Ge4Sn4SeSTe6 (I4mm)

This crystal was built from Pb2Sn2STe3 (P4mm; itself made from Pb4SSe3 by substitution) by replacing Pb by Ge, then replacing 50% of the S by Se in an ordered pattern.

How was it computed?
We optimised the atoms and lattice with plane-wave r2SCAN in VASP, keeping the symmetry. We then ran the hybrid HSE06 (VASP) on the result.

Computing times, on virtual CPUs of a shared AMD EPYC server
Method | k-points | One run
r2SCAN (VASP) | 4×4×4 | not given
r2SCAN (GPAW) | 4×4×4 | 35 min on 4 CPUs
r2SCANh (VASP) | 2×2×2 | not given
HSE06 (VASP) | 2×2×2 | not given
One run is the wall time to compute the 16-atom cell from scratch, at fixed geometry with those k-points, plus any analysis of its bands, orbitals and charges, which differs between methods.

A machine-learned potential finds that this structure, once disturbed, distorts and gains at least 14 meV per atom. Spin-orbit coupling is left out of the properties listed below, though the crystal holds Te. The formation energy's elemental references include the S8 molecule.

Where are the atoms?
The crystal is tetragonal, I4mm (No. 107), with a = 6.086 Å, c = 24.677 Å. Its sites are Se 2a (0, 0, 0.2446); S 2a (0, 0, 0.7436); Sn 2a (0, 0, 0.1323), 2a (0, 0, 0.6377), 4b (0, 1/2, 0.2534); Te 4b (0, 1/2, 0.1154), 2a (0, 0, 0.9934), 2a (0, 0, 0.4940), 4b (0, 1/2, 0.3733); Ge 4b (0, 1/2, 0.0024), 2a (0, 0, 0.3830), 2a (0, 0, 0.8823).

What does the calculation predict?
Band gap (eV): r2SCAN gives 0.32, HSE06 gives 0.54
Formation energy (eV/atom): r2SCAN gives −0.147
Volume per atom (Å³): r2SCAN gives 28.56
Harmonic-mean electron mass (m_e): r2SCAN gives 0.216

In r2SCAN the gap is indirect; the valence edge is mainly Te p and Sn s; the conduction edge is mainly Sn p and Ge p. SOGGA typically makes a semiconductor's gap 1.2 eV too narrow. SOGGA in the program VASP disagrees on the band gap, giving 0.00 eV. GLLB-SC in the program GPAW has no result, as it failed a test of convergence.

What is known of its stability?
At 0 K, the machine-learned potential PET-OMat-S finds it unstable, with imaginary vibration at the zone centre (down to 92i cm⁻¹).